Relaxed structures: In2Ga2P3As

Films of In2Ga2P3As with (11-20) faces were cut to different thicknesses. Each has the bulk's composition, and bare surfaces. The in-plane lattice was held at the bulk's, and all atoms relaxed.

In2Ga2P3As (R3m), relaxed in PBE (VASP):
{"group": "R3m", "cell": {"a": 4.091, "c": 40.341}, "sites": [["As", "3a", 0, 0, 0.8095], ["Ga", "3a", 0, 0, 0.2509], ["Ga", "3a", 0, 0, 0.7481], ["In", "3a", 0, 0, 0.5024], ["In", "3a", 0, 0, 0.9995], ["P", "3a", 0, 0, 0.0635], ["P", "3a", 0, 0, 0.3099], ["P", "3a", 0, 0, 0.5662]]}

The (11-20) surface of In2Ga2P3As (R3m), 4.1 Å film, relaxed in PBE (VASP):
16
Lattice="13.6529 0 0 -1.2261 6.9796 0 0 0 15.0457" pbc="T T F"
As 7.042 4.976 6.046
P 0.838 1.487 6.218
P 10.563 3.238 6.445
P 3.074 6.785 6.443
Ga 2.963 1.595 7.216
In 12.986 3.25 7.243
Ga 9.23 5.049 7.181
In 5.505 6.773 7.232
In 6.118 3.283 7.814
Ga 2.35 5.085 7.83
In 12.373 6.74 7.803
Ga 9.843 1.559 7.864
P 3.687 3.295 8.603
P 9.95 6.727 8.6
P 0.225 4.977 8.828
As 7.655 1.486 9

The (11-20) surface of In2Ga2P3As (R3m), 6.1 Å film, relaxed in PBE (VASP):
24
Lattice="13.6529 0 0 -1.2261 6.9796 0 0 0 17.0913" pbc="T T F"
As 6.97 4.731 6.09
P 0.757 1.291 6.229
P 10.478 3.078 6.407
P 2.938 6.559 6.41
In 5.458 6.787 6.732
In 12.987 3.31 6.793
Ga 9.265 5.046 6.934
Ga 2.974 1.551 6.956
In 0.116 0.197 8.546
As 7.643 1.477 8.546
Ga 10.098 1.982 8.546
P 3.685 3.239 8.546
In 6.272 3.735 8.546
P 0.198 4.969 8.546
Ga 2.555 5.454 8.546
P 9.956 6.722 8.546
Ga 2.974 1.551 10.136
Ga 9.265 5.046 10.157
In 12.987 3.31 10.299
In 5.458 6.787 10.36
P 10.478 3.078 10.684
P 2.938 6.559 10.681
P 0.757 1.291 10.862
As 6.97 4.731 11.002

The (11-20) surface of In2Ga2P3As (R3m), 8.2 Å film, relaxed in PBE (VASP):
32
Lattice="13.6529 0 0 -1.2261 6.9796 0 0 0 19.137" pbc="T T F"
As 6.996 4.761 5.966
P 0.765 1.305 6.166
P 10.478 3.075 6.481
P 2.934 6.554 6.477
In 5.462 6.716 6.846
In 12.985 3.249 6.942
Ga 9.216 5.012 7.029
Ga 2.93 1.52 7.053
In 0.065 0.098 8.344
In 6.208 3.608 8.267
Ga 10.047 1.883 8.509
Ga 2.525 5.368 8.516
As 7.601 1.411 8.635
P 3.66 3.183 8.577
P 0.17 4.918 8.647
P 9.935 6.666 8.58
P 0.783 1.428 10.49
As 6.988 4.901 10.502
Ga 3.138 1.879 10.621
P 10.548 3.176 10.557
Ga 9.434 5.373 10.628
P 3.047 6.673 10.56
In -0.548 3.588 10.793
In 6.821 0.118 10.87
Ga 9.829 1.522 12.108
Ga 2.317 5.01 12.084
In 12.372 6.739 12.195
In 6.075 3.226 12.291
P 3.547 3.064 12.66
P 9.865 6.564 12.656
P 0.151 4.795 12.971
As 7.609 1.272 13.171

The (11-20) surface of In2Ga2P3As (R3m), 10.2 Å film, relaxed in PBE (VASP):
40
Lattice="13.6529 0 0 -1.2261 6.9796 0 0 0 21.1827" pbc="T T F"
As 6.992 4.694 5.995
P 0.753 1.255 6.205
P 10.46 3.048 6.493
P 2.907 6.522 6.487
In 5.439 6.672 6.741
In 12.967 3.22 6.876
Ga 9.212 4.992 7.044
Ga 2.921 1.496 7.071
In 6.208 3.605 8.346
In 0.067 0.103 8.434
As 7.611 1.403 8.461
P 0.172 4.914 8.534
Ga 10.047 1.881 8.552
P 3.652 3.173 8.602
Ga 2.517 5.363 8.557
P 9.93 6.66 8.605
In 6.779 0.096 10.591
P 0.755 1.384 10.591
Ga 3.123 1.836 10.591
P 10.534 3.13 10.591
In -0.564 3.583 10.591
As 6.96 4.849 10.591
Ga 9.414 5.33 10.591
P 3.012 6.617 10.591
Ga 10.047 1.881 12.631
P 3.652 3.173 12.581
P 0.172 4.914 12.648
Ga 2.517 5.363 12.626
P 9.93 6.66 12.578
In 0.067 0.103 12.748
As 7.611 1.403 12.722
In 6.208 3.605 12.837
Ga 2.921 1.496 14.112
Ga 9.212 4.992 14.138
In 12.967 3.22 14.307
In 5.439 6.672 14.441
P 10.46 3.048 14.689
P 2.907 6.522 14.696
P 0.753 1.255 14.978
As 6.992 4.694 15.188
